Relaxed structures: CsFeS2

One point defect at a time was put into CsFeS2: Fe vacancy; O interstitial. The perfect cell has 32 atoms. Its lattice was held, and the atoms relaxed.

CsFeS2 (Imm2), spin-polarized, relaxed in r2SCAN:
{"group": "Imm2", "cell": {"a": 7.2, "b": 12.057, "c": 5.463}, "sites": [["Cs", "4d", 0, 0.3291, 0.5001], ["Fe", "2a", 0, 0, 0.2514], ["Fe", "2a", 0, 0, 0.7485], ["S", "4c", 0.2454, 0, 0.4997], ["S", "4d", 0, 0.1466, 0.0003]]}

CsFeS2 (Imm2), spin-polarized, relaxed in PBE:
{"group": "Imm2", "cell": {"a": 7.21, "b": 12.463, "c": 5.302}, "sites": [["Cs", "4d", 0, 0.3298, 0.5], ["Fe", "2a", 0, 0, 0.251], ["Fe", "2a", 0, 0, 0.749], ["S", "4c", 0.2448, 0, 0.5001], ["S", "4d", 0, 0.1424, 0.9999]]}

A neutral Fe vacancy in CsFeS2 (Imm2), 32-atom cell, spin-polarized, relaxed in r2SCAN:
{"group": "Fmm2", "cell": {"a": 14.4, "b": 24.113, "c": 10.925}, "sites": [["Cs", "8c", 0, 0.1574, 0.2561], ["Cs", "8c", 0, 0.1664, 0.7482], ["Cs", "16e", 0.2483, 0.085, 0.5022], ["Fe", "4a", 0, 0, 0.1222], ["Fe", "4a", 0, 0, 0.6235], ["Fe", "4a", 0, 0, 0.8715], ["Fe", "8b", 0.25, 0.25, 0.1259], ["Fe", "8b", 0.25, 0.25, 0.3774], ["S", "8c", 0, 0.0674, 0.5047], ["S", "8c", 0, 0.0731, 0.9966], ["S", "8d", 0.1144, 0, 0.2375], ["S", "8d", 0.1227, 0, 0.7467], ["S", "16e", 0.1273, 0.2497, 0.5016], ["S", "16e", 0.2498, 0.1766, 0.2517]]}

A neutral Fe vacancy in CsFeS2 (Imm2), 32-atom cell, spin-polarized, relaxed in PBE:
{"group": "Fmm2", "cell": {"a": 14.42, "b": 24.926, "c": 10.604}, "sites": [["Cs", "8c", 0, 0.1581, 0.2558], ["Cs", "8c", 0, 0.1673, 0.7476], ["Cs", "16e", 0.2478, 0.0847, 0.5032], ["Fe", "4a", 0, 0, 0.118], ["Fe", "4a", 0, 0, 0.6259], ["Fe", "4a", 0, 0, 0.8714], ["Fe", "8b", 0.25, 0.25, 0.1266], ["Fe", "8b", 0.25, 0.25, 0.3777], ["S", "8c", 0, 0.0659, 0.5055], ["S", "8c", 0, 0.0711, 0.9947], ["S", "8d", 0.1147, 0, 0.2346], ["S", "8d", 0.1224, 0, 0.7478], ["S", "16e", 0.1276, 0.2499, 0.5021], ["S", "16e", 0.2498, 0.1787, 0.2521]]}

A neutral O interstitial in CsFeS2 (Imm2), 32-atom cell, spin-polarized, relaxed in r2SCAN:
33
Lattice="-5.4625 -7.2 0 -5.4625 7.2 0 5.4625 0 -12.0567" pbc="T T T"
S -2.722 1.692 -11.994
S 2.763 1.691 -11.982
S -5.438 -0.259 -10.415
S 0.017 -0.175 -10.354
Cs 0.022 -3.81 -10.007
Cs 0.02 3.439 -9.958
Cs -2.751 0.112 -8.188
Cs 2.793 0.111 -8.194
S -2.709 -3.427 -7.756
S -2.713 3.772 -7.756
O -5.443 1.403 -7.656
S -5.443 1.94 -6.194
S 0.02 1.915 -6.065
Fe -4.074 -3.533 -5.976
Fe -1.33 -3.423 -6.032
S 0.021 -1.667 -5.962
Fe -1.348 3.667 -5.975
Fe -4.092 3.777 -6.032
S -5.443 -1.78 -5.854
S -2.641 -3.606 -4.248
S -2.782 3.593 -4.247
Cs -8.196 -0.005 -3.995
Cs -2.689 -0.004 -3.998
Cs -5.441 -3.568 -2.083
Cs -5.443 3.637 -1.951
S 0.017 0.038 -1.859
S -5.438 0.064 -1.829
S -8.153 -1.832 -0.204
S -2.731 -1.834 -0.19
Fe -9.529 -0.087 -0.097
Fe -6.813 -0.06 -0.064
Fe -4.071 -0.061 -0.058
Fe -1.355 -0.088 -0.09

A neutral O interstitial in CsFeS2 (Imm2), 32-atom cell, spin-polarized, relaxed in PBE:
33
Lattice="-5.3021 -7.2101 0 -5.3021 7.2101 0 5.3021 0 -12.4628" pbc="T T T"
S -2.642 1.7 -12.441
S 2.682 1.7 -12.433
S -5.279 -0.2 -10.807
S 0.017 -0.133 -10.762
Cs 0.02 -3.808 -10.313
Cs 0.02 3.499 -10.346
Cs -2.626 0.069 -8.463
Cs 2.666 0.068 -8.467
S -2.646 -3.443 -7.951
S -2.617 3.767 -7.952
O -5.283 1.381 -7.88
S -5.283 1.987 -6.437
Fe -1.278 -3.42 -6.255
Fe -3.985 3.789 -6.256
Fe -3.95 -3.552 -6.155
S 0.02 -1.651 -6.213
S 0.02 1.908 -6.216
Fe -1.313 3.658 -6.155
S -5.282 -1.807 -6.028
S -2.527 -3.609 -4.452
S -2.736 3.601 -4.452
Cs -7.965 -0.01 -4.135
Cs -2.6 -0.009 -4.136
Cs -5.282 -3.589 -2.154
Cs -5.283 3.616 -2.03
S 0.017 0.01 -1.865
S -5.28 0.032 -1.843
S -7.918 -1.826 -0.162
S -2.647 -1.827 -0.154
Fe -9.253 -0.077 -0.094
Fe -6.612 -0.054 -0.071
Fe -3.952 -0.055 -0.067
Fe -1.312 -0.078 -0.089
